Relaxed structures: Mg3ZnSi4N8

One point defect at a time was put into Mg3ZnSi4N8: N vacancy (site 2 of 8); N vacancy (site 4 of 8); N interstitial. The perfect cell has 32 atoms. Its lattice was held, and the atoms relaxed.

A neutral N vacancy (site 2 of 8) in Mg3ZnSi4N8 (P1), 32-atom cell, spin-polarized, relaxed in PBEsol:
31
Lattice="5.002 5.264 -0.0011 5.006 -5.2678 -0.004 -5.0007 0.0001 -6.4057" pbc="T T T"
N -1.744 -0.254 -5.8
N 3.238 -0.297 -5.798
Si 0.005 -0.368 -5.732
Mg 2.426 -2.212 -5.615
Si 4.977 -0.39 -5.596
Mg 2.562 3.067 -5.641
N 0.466 3.193 -5.444
N 0.454 0.519 -4.246
N 5.42 0.457 -4.13
Si 0.073 -3.086 -3.966
Mg -2.454 0.431 -3.99
Mg 2.569 0.447 -3.995
Si -0.001 2.224 -4.041
N 3.272 -2.891 -3.824
N 3.326 2.382 -3.837
N 0.798 2.837 -2.612
N 0.787 -2.389 -2.525
Si 2.526 -2.261 -2.381
Mg 5.042 -0.508 -2.357
Mg 0.068 -0.436 -2.404
Si 2.531 3.006 -2.41
N 2.923 -0.564 -2.199
N 2.963 4.693 -2.213
N 3.043 -3.201 -0.989
N 2.97 2.072 -0.989
Zn 5.042 -2.987 -0.763
Si 2.482 0.397 -0.797
Si 7.529 0.39 -0.819
Zn 4.99 2.24 -0.78
N 5.786 0.41 -0.672
N 0.742 0.354 -0.572

A neutral N vacancy (site 4 of 8) in Mg3ZnSi4N8 (P1), 32-atom cell, spin-polarized, relaxed in PBEsol:
31
Lattice="5.002 5.264 -0.0011 5.006 -5.2678 -0.004 -5.0007 0.0001 -6.4057" pbc="T T T"
N -1.722 -0.267 -5.864
N 3.261 -0.249 -5.773
Mg 2.571 3.061 -5.674
Mg 2.54 -2.169 -5.599
Si 0.005 -0.374 -5.615
Si 4.995 -0.373 -5.602
N 0.443 -2.078 -5.431
N 0.474 3.202 -5.427
N 0.49 0.535 -4.187
N 5.402 0.544 -4.154
Si -0.011 -3.011 -3.998
Mg -2.492 0.376 -4.028
Si 0.014 2.22 -4.026
N 3.281 -3.012 -3.884
Mg 2.581 0.431 -3.907
N 3.26 2.397 -3.813
N 0.799 -2.374 -2.579
N 0.757 2.875 -2.576
Si 2.57 -2.305 -2.454
Mg 4.975 -0.483 -2.353
Mg 0.041 -0.441 -2.378
Si 2.501 3.032 -2.385
N 2.945 4.71 -2.22
N 3.003 -3.227 -1.012
Si 2.528 0.483 -0.86
N 2.992 2.183 -0.938
Zn 5.022 -3.085 -0.8
Si 7.51 0.369 -0.807
Zn 5.033 2.203 -0.8
N 0.784 0.311 -0.593
N 5.769 0.299 -0.618

A neutral N interstitial in Mg3ZnSi4N8 (P1), 32-atom cell, spin-polarized, relaxed in PBEsol:
33
Lattice="5.002 5.264 -0.0011 5.006 -5.2678 -0.004 -5.0007 0.0001 -6.4057" pbc="T T T"
N 3.24 -0.537 -5.806
N -1.771 -0.112 -5.82
Mg 2.516 -2.368 -5.668
Si 4.967 -0.407 -5.666
Si -0.052 -0.334 -5.654
Mg 2.571 3.228 -5.59
N 0.437 -2.029 -5.462
N 0.499 3.19 -5.476
N 0.425 0.584 -4.253
N 5.403 0.575 -4.263
Mg 2.528 0.559 -4.223
Si -0.038 -3 -4.073
Si -0.007 2.258 -4.064
Mg -2.51 0.48 -3.984
N 3.268 -2.896 -3.861
N 3.26 2.433 -3.868
N 0.752 -2.365 -2.641
Si 2.457 -2.033 -2.626
N 0.753 2.895 -2.624
Mg 0.039 -0.406 -2.459
Mg 4.96 -0.439 -2.468
Si 2.498 3.004 -2.453
N 2.848 -0.354 -2.44
N 2.935 4.684 -2.267
N 3.112 -2.417 -1.099
N 2.985 2.076 -1.064
Si 2.479 0.409 -0.9
Zn 5.144 -3.028 -0.802
Si 7.465 0.129 -0.775
Zn 5.041 2.195 -0.844
N 0.739 0.3 -0.659
N 5.731 0.257 -0.682
N 3.106 -3.586 -0.435
